Relaxed structures: In4SSeTe4

In In4SSeTe4, a fraction x of the In atoms was replaced by Bi. Every composition used one cell of 10 atoms with 4 of these sites, and the atoms and the lattice relaxed.

In4SSeTe4 (Cm), relaxed in LDA (CP2K):
{"group": "Cm", "cell": {"a": 18.474, "b": 4.122, "c": 7.133, "beta": 97.4}, "sites": [["In", "2a", 0.1022, 0, 0.7035], ["In", "2a", 0.1033, 0.5, 0.1971], ["In", "2a", 0.3894, 0, 0.7894], ["In", "2a", 0.3902, 0.5, 0.3054], ["S", "2a", 0.327, 0.5, 0.61], ["Se", "2a", 0.3214, 0, 0.1074], ["Te", "2a", 0.1857, 0, 0.3964], ["Te", "2a", 0.1878, 0.5, 0.8931], ["Te", "2a", 0.4962, 0, 0.499], ["Te", "2a", 0.497, 0.5, 0.9987]]}

In3BiSSeTe4 (Cm), relaxed in rVV10 (our DFT code):
{"group": "Cm", "cell": {"a": 19.628, "b": 4.259, "c": 7.353, "beta": 96.96}, "sites": [["Bi", "2a", 0.1025, 0.5, 0.1989], ["In", "2a", 0.1001, 0, 0.7043], ["In", "2a", 0.3885, 0, 0.7897], ["In", "2a", 0.3916, 0.5, 0.303], ["S", "2a", 0.3297, 0.5, 0.6083], ["Se", "2a", 0.3239, 0, 0.1092], ["Te", "2a", 0.1875, 0.5, 0.8863], ["Te", "2a", 0.1908, 0, 0.4064], ["Te", "2a", 0.4919, 0.5, 0.986], ["Te", "2a", 0.4936, 0, 0.5079]]}

In3BiSSeTe4 (Cm), relaxed in LDA (CP2K):
{"group": "Cm", "cell": {"a": 19.022, "b": 4.131, "c": 7.143, "beta": 97.15}, "sites": [["Bi", "2a", 0.103, 0.5, 0.1997], ["In", "2a", 0.0987, 0, 0.7028], ["In", "2a", 0.389, 0, 0.791], ["In", "2a", 0.3921, 0.5, 0.3013], ["S", "2a", 0.3294, 0.5, 0.607], ["Se", "2a", 0.323, 0, 0.1088], ["Te", "2a", 0.1877, 0.5, 0.8848], ["Te", "2a", 0.1925, 0, 0.4092], ["Te", "2a", 0.491, 0.5, 0.9871], ["Te", "2a", 0.4937, 0, 0.5085]]}

In2Bi2SSeTe4 (Cm), relaxed in rVV10 (our DFT code):
{"group": "Cm", "cell": {"a": 19.802, "b": 4.302, "c": 7.541, "beta": 96.64}, "sites": [["Bi", "2a", 0.1097, 0.5, 0.2122], ["Bi", "2a", 0.3973, 0, 0.8028], ["In", "2a", 0.112, 0, 0.6787], ["In", "2a", 0.3936, 0.5, 0.2841], ["S", "2a", 0.1792, 0, 0.3987], ["Se", "2a", 0.1754, 0.5, 0.872], ["Te", "2a", 0.0012, 0, 0.0335], ["Te", "2a", 0.0092, 0.5, 0.5175], ["Te", "2a", 0.3094, 0, 0.1073], ["Te", "2a", 0.3132, 0.5, 0.5933]]}

In2Bi2SSeTe4 (Cm), relaxed in LDA (CP2K):
{"group": "Cm", "cell": {"a": 19.007, "b": 4.186, "c": 7.311, "beta": 97.16}, "sites": [["Bi", "2a", 0.1063, 0.5, 0.1998], ["Bi", "2a", 0.3906, 0, 0.7902], ["In", "2a", 0.0999, 0, 0.7063], ["In", "2a", 0.3898, 0.5, 0.3092], ["S", "2a", 0.3205, 0.5, 0.5903], ["Se", "2a", 0.3216, 0, 0.1269], ["Te", "2a", 0.1886, 0.5, 0.8842], ["Te", "2a", 0.1924, 0, 0.4105], ["Te", "2a", 0.4951, 0.5, 0.9874], ["Te", "2a", 0.4951, 0, 0.4952]]}

InBi3SSeTe4 (Cm), relaxed in rVV10 (our DFT code):
{"group": "Cm", "cell": {"a": 19.994, "b": 4.36, "c": 7.552, "beta": 97.82}, "sites": [["Bi", "2a", 0.1046, 0.5, 0.2018], ["Bi", "2a", 0.3915, 0, 0.7904], ["Bi", "2a", 0.3916, 0.5, 0.2998], ["In", "2a", 0.103, 0, 0.6996], ["S", "2a", 0.3238, 0.5, 0.6005], ["Se", "2a", 0.3154, 0, 0.1086], ["Te", "2a", 0.0006, 0.5, 0.513], ["Te", "2a", 0.1843, 0.5, 0.8879], ["Te", "2a", 0.1901, 0, 0.4067], ["Te", "2a", 0.4952, 0.5, 0.9917]]}

InBi3SSeTe4 (Cm), relaxed in LDA (CP2K):
{"group": "Cm", "cell": {"a": 19.274, "b": 4.242, "c": 7.344, "beta": 97.83}, "sites": [["Bi", "2a", 0.1058, 0.5, 0.2029], ["Bi", "2a", 0.3914, 0, 0.7915], ["Bi", "2a", 0.3915, 0.5, 0.2995], ["In", "2a", 0.1023, 0, 0.7007], ["S", "2a", 0.3202, 0.5, 0.5987], ["Se", "2a", 0.313, 0, 0.1078], ["Te", "2a", 0.0012, 0.5, 0.5129], ["Te", "2a", 0.1861, 0.5, 0.8866], ["Te", "2a", 0.1927, 0, 0.4094], ["Te", "2a", 0.4958, 0.5, 0.99]]}

Bi4SSeTe4 (Cm), relaxed in LDA (CP2K):
{"group": "Cm", "cell": {"a": 19.448, "b": 4.27, "c": 7.392, "beta": 97.34}, "sites": [["Bi", "2a", 0.1092, 0.5, 0.2079], ["Bi", "2a", 0.1098, 0, 0.6985], ["Bi", "2a", 0.3946, 0, 0.7982], ["Bi", "2a", 0.3968, 0.5, 0.298], ["S", "2a", 0.1802, 0, 0.3947], ["Se", "2a", 0.1868, 0.5, 0.8954], ["Te", "2a", 0.0053, 0.5, 0.5027], ["Te", "2a", 0.0072, 0, 0.0021], ["Te", "2a", 0.3048, 0.5, 0.5988], ["Te", "2a", 0.3053, 0, 0.1037]]}
